Crystal record: Ca3Pd2 (P4/mbm)

The starting structure is a calculated one from the Open Quantum Materials Database.

We optimised the atoms and lattice with plane-wave r2SCAN in our DFT code, keeping the symmetry. For comparison we relaxed it with PBEsol (our DFT code) and the machine-learned potential MACE-MPA-0.

Computing times, on virtual CPUs of a shared AMD EPYC server
Method | k-points | One run
r2SCAN (our DFT code) | 4×4×8 | 72 s on 1 CPU
r2SCAN (VASP) | 4×4×8 | not given
PBEsol (our DFT code) | 4×4×8 | 45 s on 1 CPU
r2SCAN (our DFT code, second run) | 4×4×8 | 43 s on 1 CPU
HSE06 (our DFT code) | 4×4×8 | 59 s on 6 CPUs
HISS (our DFT code) | 4×4×8 | 78 s on 6 CPUs
MACE-MPA-0 | n/a | under 1 s on 1 CPU
One run is the wall time to compute the 10-atom cell from scratch, at fixed geometry with those k-points, plus any analysis of its bands, orbitals and charges, which differs between methods.

The density of states is a broadened average over interpolated bands, and can be 20% or more from the value at the Fermi level itself.

Property | Method and value
Formation energy (eV/atom) | r2SCAN gives −0.592, PBEsol gives −0.557, MACE-MPA-0 gives −0.613
Volume per atom (Å³) | r2SCAN gives 25.21, PBEsol gives 24.36, MACE-MPA-0 gives 25.81
Bulk modulus (GPa) | PBEsol gives 48, MACE-MPA-0 gives 43
Density of states at E_F (states/eV per atom) | r2SCAN gives 0.37, PBEsol gives 0.38
Shear modulus (GPa) | PBEsol gives 23, MACE-MPA-0 gives 21
Debye temperature from elasticity (K) | PBEsol gives 259, MACE-MPA-0 gives 247
Highest phonon at Γ (cm⁻¹) | PBEsol gives 218, MACE-MPA-0 gives 198

It has no band gap in r2SCAN. It has none in HSE06 or HISS either.

At 0 K, PBEsol finds no imaginary vibration at the zone centre.

{"space_group": "P4/mbm (No. 127)", "abc_angstrom": [7.785, 7.785, 4.159], "angles": [90, 90, 90], "sites": [["Ca", "2a", 0, 0, 0], ["Ca", "4h", 0.3394, 0.1606, 0.5], ["Pd", "4g", 0.1283, 0.3717, 0]]}